Relaxed structures: GeI2

Sheets with different numbers of (0001) layers were taken from layered GeI2, stacked as in the bulk. Each sheet stands free in vacuum, and its atoms and in-plane lattice relaxed.

GeI2 (P-3m1), relaxed in rev-vdW-DF2 (Quantum ESPRESSO):
{"group": "P-3m1", "cell": {"a": 4.244, "c": 6.902}, "sites": [["Ge", "1a", 0, 0, 0], ["I", "2d", "1/3", "2/3", 0.2552]]}

A sheet of GeI2 (P-3m1), 2 layers, relaxed in rev-vdW-DF2 (Quantum ESPRESSO):
6
Lattice="4.2432 0 0 -2.1216 3.6747 0 0 0 23.4034" pbc="T T F"
I 2.122 1.225 6.503
Ge 0 0 8.266
I 0 2.45 10.026
I 2.122 1.225 13.377
Ge 0 0 15.138
I 0 2.45 16.901

A sheet of GeI2 (P-3m1), 4 layers, relaxed in rev-vdW-DF2 (Quantum ESPRESSO):
12
Lattice="4.2419 0 0 -2.121 3.6736 0 0 0 37.1451" pbc="T T F"
I 2.121 1.225 6.449
Ge 0 0 8.212
I 0 2.449 9.975
I 2.121 1.225 13.336
Ge 0 0 15.097
I 0 2.449 16.863
I 2.121 1.225 20.282
Ge 0 0 22.048
I 0 2.449 23.809
I 2.121 1.225 27.17
Ge 0 0 28.933
I 0 2.449 30.696
